SnGeTe4 (I-4)

SnGeTe4 was modelled from GeS2 (I-42d) by making a 1 + 1 superlattice of Ge and Sn (001) planes, then replacing S by Te.

Structure relaxed by PBEsol in the program GPAW. Also run on that structure: the hybrid HSEsol (VASP). Relaxed separately: the machine-learned potential PET-MAD-S 1.6+D3(BJ) and r2SCAN (VASP).

Computing times, on virtual CPUs of a shared Intel Xeon server
Method | k-points | One run
PBEsol (GPAW) | 5×5×5 | 1.8 min on 2 CPUs
r2SCAN (VASP) | 5×5×5 | not given
HSEsol (VASP) | 3×3×3 | not given
PET-MAD-S 1.6+D3(BJ) | n/a | under 1 s on 1 CPU
One run is the wall time to compute the 6-atom cell from scratch, at fixed geometry with those k-points, plus any analysis of its bands, orbitals and charges, which differs between methods.

Spin-orbit coupling is left out of the properties listed below, though the crystal holds Te. HSEsol is HSE06's screened hybrid on PBEsol in place of PBE.

Property | Method and value
Band gap (eV) | PBEsol gives 0.00, HSEsol gives 0.26, r2SCAN gives 0.80
Formation energy (eV/atom) | PBEsol gives −0.002, PET-MAD-S 1.6+D3(BJ) gives −0.093, r2SCAN gives −0.096
Volume per atom (Å³) | PBEsol gives 33.59, PET-MAD-S 1.6+D3(BJ) gives 34.98, r2SCAN gives 38.07
Bulk modulus (GPa) | PET-MAD-S 1.6+D3(BJ) gives 19
Harmonic-mean electron mass (m_e) | r2SCAN gives 0.457
Harmonic-mean hole mass (m_e) | r2SCAN gives 0.35

It has no band gap in PBEsol. MS1 in the program VASP has no result, as it relaxes the crystal to another structure. The hybrid HSE06 in the program VASP has no result, as it relaxes the crystal to another structure.

At 0 K, PET-MAD-S 1.6+D3(BJ) finds no imaginary vibration in a supercell of 48 atoms.

Tetragonal, I-4 (No. 82), with a = 5.933 Å, c = 11.450 Å
Te 8g (0.278, 0.208, 0.3745)
Sn 2c (0, 1/2, 1/4)
Ge 2a (0, 0, 0)

Sn has 4 Te at 2.79 Å; Ge has 4 Te at 2.61 Å.